Relaxed structures: CuGeO3

The amount of Mg in CuGeO3 was varied, by putting it in place of one Cu atom in cells of 40 and 20 atoms. In each cell the atoms and the lattice relaxed.

Mg substituting for Cu in CuGeO3 (Pmma), 12.5% Mg, spin-polarized, not the ground state, relaxed in r2SCAN+D3(BJ):
{"group": "C2/m", "cell": {"a": 9.608, "b": 11.765, "c": 8.264, "beta": 92.14}, "sites": [["Cu", "2b", 0, 0.5, 0], ["Cu", "2c", 0, 0, 0.5], ["Cu", "2d", 0, 0.5, 0.5], ["Cu", "4g", 0, 0.2508, 0], ["Cu", "4h", 0, 0.2501, 0.5], ["Ge", "8j", 0.2175, 0.1258, 0.7512], ["Ge", "8j", 0.218, 0.3749, 0.7586], ["Mg", "2a", 0, 0, 0], ["O", "4i", 0.1756, 0, 0.229], ["O", "4i", 0.1794, 0.5, 0.2447], ["O", "8j", 0.1063, 0.1271, 0.9112], ["O", "8j", 0.1123, 0.376, 0.5829], ["O", "8j", 0.1132, 0.3753, 0.9264], ["O", "8j", 0.1176, 0.1251, 0.5701], ["O", "8j", 0.1776, 0.2495, 0.2438]]}

Mg substituting for Cu in CuGeO3 (Pmma), 12.5% Mg, spin-polarized, not the ground state, relaxed in rVV10:
{"group": "C2/m", "cell": {"a": 9.784, "b": 12.001, "c": 8.364, "beta": 92.07}, "sites": [["Cu", "2b", 0, 0.5, 0], ["Cu", "2c", 0, 0, 0.5], ["Cu", "2d", 0, 0.5, 0.5], ["Cu", "4g", 0, 0.2505, 0], ["Cu", "4h", 0, 0.2501, 0.5], ["Ge", "8j", 0.2169, 0.1257, 0.75], ["Ge", "8j", 0.2177, 0.3749, 0.7583], ["Mg", "2a", 0, 0, 0], ["O", "4i", 0.1752, 0, 0.228], ["O", "4i", 0.1792, 0.5, 0.2458], ["O", "8j", 0.1045, 0.1262, 0.9103], ["O", "8j", 0.1129, 0.376, 0.5801], ["O", "8j", 0.1142, 0.3751, 0.9294], ["O", "8j", 0.1191, 0.1252, 0.5652], ["O", "8j", 0.1775, 0.2496, 0.244]]}

Mg substituting for Cu in CuGeO3 (Pmma), 12.5% Mg, spin-polarized, not the ground state, relaxed in HSE06+D3(BJ):
{"group": "C2/m", "cell": {"a": 9.545, "b": 11.742, "c": 8.336, "beta": 92.06}, "sites": [["Cu", "2b", 0, 0.5, 0], ["Cu", "2c", 0, 0, 0.5], ["Cu", "2d", 0, 0.5, 0.5], ["Cu", "4g", 0, 0.2504, 0], ["Cu", "4h", 0, 0.2503, 0.5], ["Ge", "8j", 0.2169, 0.1256, 0.7527], ["Ge", "8j", 0.2171, 0.3749, 0.7585], ["Mg", "2a", 0, 0, 0], ["O", "4i", 0.1766, 0, 0.2305], ["O", "4i", 0.1798, 0.5, 0.2441], ["O", "8j", 0.1071, 0.1267, 0.9124], ["O", "8j", 0.1111, 0.3759, 0.5854], ["O", "8j", 0.1116, 0.3752, 0.9234], ["O", "8j", 0.1151, 0.1252, 0.5759], ["O", "8j", 0.1784, 0.2495, 0.2436]]}

Mg substituting for Cu in CuGeO3 (Pmma), 25% Mg, spin-polarized, not the ground state, relaxed in r2SCAN+D3(BJ):
{"group": "C2/m", "cell": {"a": 9.551, "b": 5.894, "c": 8.309, "beta": 94.5}, "sites": [["Cu", "2b", 0, 0.5, 0], ["Cu", "2c", 0, 0, 0.5], ["Cu", "2d", 0, 0.5, 0.5], ["Ge", "8j", 0.2189, 0.2513, 0.7611], ["Mg", "2a", 0, 0, 0], ["O", "4i", 0.1721, 0, 0.2256], ["O", "4i", 0.1776, 0.5, 0.2334], ["O", "8j", 0.1078, 0.253, 0.9157], ["O", "8j", 0.1178, 0.2512, 0.5769]]}

Mg substituting for Cu in CuGeO3 (Pmma), 25% Mg, spin-polarized, not the ground state, relaxed in rVV10:
{"group": "C2/m", "cell": {"a": 9.72, "b": 6.011, "c": 8.402, "beta": 94.3}, "sites": [["Cu", "2b", 0, 0.5, 0], ["Cu", "2c", 0, 0, 0.5], ["Cu", "2d", 0, 0.5, 0.5], ["Ge", "8j", 0.2186, 0.2512, 0.7594], ["Mg", "2a", 0, 0, 0], ["O", "4i", 0.1718, 0, 0.2257], ["O", "4i", 0.1771, 0.5, 0.2343], ["O", "8j", 0.1066, 0.2517, 0.9151], ["O", "8j", 0.1193, 0.2513, 0.5719]]}

Mg substituting for Cu in CuGeO3 (Pmma), 25% Mg, spin-polarized, not the ground state, relaxed in HSE06+D3(BJ):
{"group": "C2/m", "cell": {"a": 9.484, "b": 5.882, "c": 8.379, "beta": 94.42}, "sites": [["Cu", "2b", 0, 0.5, 0], ["Cu", "2c", 0, 0, 0.5], ["Cu", "2d", 0, 0.5, 0.5], ["Ge", "8j", 0.2184, 0.2511, 0.7626], ["Mg", "2a", 0, 0, 0], ["O", "4i", 0.1729, 0, 0.2257], ["O", "4i", 0.178, 0.5, 0.2334], ["O", "8j", 0.1081, 0.2525, 0.9165], ["O", "8j", 0.1155, 0.2511, 0.5821]]}
